Relaxed structures: MoTe2

In strained MoTe2, one Mo atom in 8 was replaced by Fe or Bi. All runs used one cell of 24 atoms, in which the atoms and the lattice normal to the strained plane relaxed.

Fe substituting for Mo in MoTe2 (P63/mmc), under -2% of biaxial strain in the (0001) plane, 1 in 8, spin-polarized, relaxed in rev-vdW-DF2 (VASP):
{"group": "P-6m2", "cell": {"a": 6.927, "c": 14.156}, "sites": [["Fe", "1a", 0, 0, 0], ["Mo", "1f", "2/3", "1/3", 0.5], ["Mo", "3j", 0.5039, 0.0078, 0], ["Mo", "3k", 0.1669, 0.3337, 0.5], ["Te", "2g", 0, 0, 0.3701], ["Te", "2i", "2/3", "1/3", 0.1328], ["Te", "6n", 0.0002, 0.5001, 0.3697], ["Te", "6n", 0.163, 0.3261, 0.1264]]}

Bi substituting for Mo in MoTe2 (P63/mmc), under -2% of biaxial strain in the (0001) plane, 1 in 8, relaxed in rev-vdW-DF2 (VASP):
24
Lattice="6.9269 0 0 -3.4634 5.9988 0 0 0 14.8343" pbc="T T T"
Te 1.97 0.872 1.363
Te 5.007 1.055 1.578
Te -0.026 4.092 1.814
Te 3.431 4.035 2.113
Bi 0.156 1.707 3.722
Mo 3.257 1.688 3.722
Mo -1.563 5.339 3.722
Mo 1.531 5.304 3.722
Te 3.431 4.035 5.331
Te -0.026 4.092 5.63
Te 5.007 1.055 5.867
Te 1.97 0.872 6.081
Te -0.019 1.996 9.302
Te 3.447 2.009 9.311
Te -1.754 4.984 9.296
Te 1.709 4.997 9.275
Mo 1.714 0.987 11.139
Mo 5.177 0.984 11.139
Mo -0.012 4.002 11.139
Mo 3.431 4.013 11.139
Te -0.019 1.996 12.977
Te 3.447 2.009 12.967
Te -1.754 4.984 12.982
Te 1.709 4.997 13.003
